Relaxed structures: TiN

Biaxial strain was applied to TiN in the (001) plane. Positive strain is tensile. The atoms and the rest of the lattice relaxed, so that the only stress is the imposed one.

TiN (Fm-3m), +0.75% biaxial strain in the (001) plane, relaxed in PBE (Quantum ESPRESSO):
{"group": "I4/mmm", "cell": {"a": 3.026, "c": 4.232}, "sites": [["N", "2b", 0, 0, 0.5], ["Ti", "2a", 0, 0, 0]]}

TiN (Fm-3m), +2.25% biaxial strain in the (001) plane, relaxed in PBE (Quantum ESPRESSO):
{"group": "I4/mmm", "cell": {"a": 3.071, "c": 4.207}, "sites": [["N", "2b", 0, 0, 0.5], ["Ti", "2a", 0, 0, 0]]}

TiN (Fm-3m), +2.25% biaxial strain in the (001) plane, other dimensions held, relaxed in PBE (Quantum ESPRESSO):
{"group": "I4/mmm", "cell": {"a": 3.071, "c": 4.247}, "sites": [["N", "2b", 0, 0, 0.5], ["Ti", "2a", 0, 0, 0]]}
